Relaxed structures: GaAlN2

One point defect at a time was put into GaAlN2: Al vacancy (site 2 of 3); Al-on-Ga antisite (site 2 of 3). The perfect cell has 48 atoms. Its lattice was held, and the atoms relaxed.

GaAlN2 (P3m1), relaxed in PBE (VASP):
{"group": "P3m1", "cell": {"a": 3.164, "c": 15.506}, "sites": [["Al", "1b", "1/3", "2/3", 0.1656], ["Al", "1b", "1/3", "2/3", 0.6693], ["Al", "1c", "2/3", "1/3", 0.832], ["Ga", "1a", 0, 0, 0.5026], ["Ga", "1a", 0, 0, 0.9985], ["Ga", "1c", "2/3", "1/3", 0.3319], ["N", "1a", 0, 0, 0.3758], ["N", "1a", 0, 0, 0.8709], ["N", "1b", "1/3", "2/3", 0.0432], ["N", "1b", "1/3", "2/3", 0.5469], ["N", "1c", "2/3", "1/3", 0.2041], ["N", "1c", "2/3", "1/3", 0.7089]]}

A neutral Al vacancy (site 2 of 3) in GaAlN2 (P3m1), 48-atom cell, spin-polarized, relaxed in PBE (VASP):
{"group": "P3m1", "cell": {"a": 6.329, "c": 15.506}, "sites": [["Al", "1a", 0, 0, 0.1655], ["Al", "1c", "2/3", "1/3", 0.8312], ["Al", "3d", 0.1677, 0.3354, 0.8338], ["Al", "3d", 0.5001, 0.0002, 0.1659], ["Al", "3d", 0.502, 0.004, 0.6676], ["Ga", "1b", "1/3", "2/3", 0.0012], ["Ga", "1b", "1/3", "2/3", 0.5027], ["Ga", "1c", "2/3", "1/3", 0.3313], ["Ga", "3d", 0.1668, 0.3337, 0.3318], ["Ga", "3d", 0.3338, 0.1669, 0.9985], ["Ga", "3d", 0.3355, 0.1678, 0.5025], ["N", "1a", 0, 0, 0.0433], ["N", "1a", 0, 0, 0.5316], ["N", "1b", "1/3", "2/3", 0.3757], ["N", "1b", "1/3", "2/3", 0.8761], ["N", "1c", "2/3", "1/3", 0.2041], ["N", "1c", "2/3", "1/3", 0.7078], ["N", "3d", 0.1666, 0.3333, 0.2042], ["N", "3d", 0.1876, 0.3751, 0.7136], ["N", "3d", 0.3337, 0.1669, 0.8711], ["N", "3d", 0.3343, 0.1672, 0.3744], ["N", "3d", 0.5004, 0.0007, 0.5457], ["N", "3d", 0.5007, 0.0014, 0.0442]]}

A neutral Al-on-Ga antisite (site 2 of 3) in GaAlN2 (P3m1), 48-atom cell, relaxed in PBE (VASP):
{"group": "P3m1", "cell": {"a": 6.329, "c": 15.506}, "sites": [["Al", "1a", 0, 0, 0.332], ["Al", "1a", 0, 0, 0.832], ["Al", "1b", "1/3", "2/3", 0.1656], ["Al", "1b", "1/3", "2/3", 0.6686], ["Al", "3d", 0, 0.5, 0.832], ["Al", "3d", 0.3323, 0.1661, 0.1664], ["Al", "3d", 0.3332, 0.1666, 0.6691], ["Ga", "1c", "2/3", "1/3", 0.5026], ["Ga", "1c", "2/3", "1/3", 0.9993], ["Ga", "3d", 0.0004, 0.5002, 0.332], ["Ga", "3d", 0.1662, 0.3324, 0.5017], ["Ga", "3d", 0.1666, 0.3333, 0.9987], ["N", "1a", 0, 0, 0.2081], ["N", "1a", 0, 0, 0.7089], ["N", "1b", "1/3", "2/3", 0.0432], ["N", "1b", "1/3", "2/3", 0.5457], ["N", "1c", "2/3", "1/3", 0.3759], ["N", "1c", "2/3", "1/3", 0.8712], ["N", "3d", 0.0002, 0.5001, 0.7087], ["N", "3d", 0.0002, 0.5001, 0.2042], ["N", "3d", 0.1627, 0.3253, 0.3744], ["N", "3d", 0.1666, 0.3333, 0.871], ["N", "3d", 0.3327, 0.1663, 0.0439], ["N", "3d", 0.3332, 0.1666, 0.5467]]}
